MgCd2Zn2S5 (R3m)

MgCd2Zn2S5 was modelled from MgCd2Zn2O5 (R3m; itself made from ZnO by substitution) by replacing O by S.

PBE: plane-wave DFT (Quantum ESPRESSO), gave the structure
MACE-MPA-0: machine-learned potential, relaxed for itself
r2SCAN: meta-GGA DFT (VASP), at the PBE geometry

Computing times, on virtual CPUs of a shared server
Method | k-points | One run
PBE (Quantum ESPRESSO) | 7×7×7 | 3.9 min on 16 CPUs
r2SCAN (VASP) | 7×7×7 | not given
MACE-MPA-0 | n/a | under 1 s on 1 CPU
One run is the wall time to compute the 10-atom cell from scratch, at fixed geometry with those k-points, plus any analysis of its bands, orbitals and charges, which differs between methods.

The formation energy's elemental references include the S8 molecule.

The crystal is trigonal (R3m). Its primitive cell in fractional coordinates:
a, b, c = 4.016, 4.016, 16.675 Å; α, β, γ = 90°, 96.92°, 120°
S 0.6932 0.3466 0.0398
S 0.4924 0.7462 0.2387
S 0.3025 0.1513 0.4538
S 0.1119 0.5559 0.6678
S 0.9021 0.951 0.8531
Mg 0.7928 0.3964 0.1893
Zn 0.9973 0.9986 0.9959
Zn 0.2069 0.6034 0.8103
Cd 0.5955 0.7977 0.3932
Cd 0.4054 0.2027 0.6081

Mg has 4 S at 2.46 to 2.47 Å; Zn has 4 S at 2.35 to 2.43 Å; Cd has 4 S at 2.52 to 2.55 Å.

Property | Method and value
Band gap (eV) | PBE gives 1.43, r2SCAN gives 1.91
Formation energy (eV/atom) | PBE gives −0.857, MACE-MPA-0 gives −0.842
Volume per atom (Å³) | PBE gives 23.07, MACE-MPA-0 gives 23.16
Bulk modulus (GPa) | MACE-MPA-0 gives 57

In PBE the gap is direct; the valence edge is mainly S p; the conduction edge is mainly Cd s, S s and Zn s.

At 0 K, MACE-MPA-0 finds no imaginary vibration in a supercell of 40 atoms.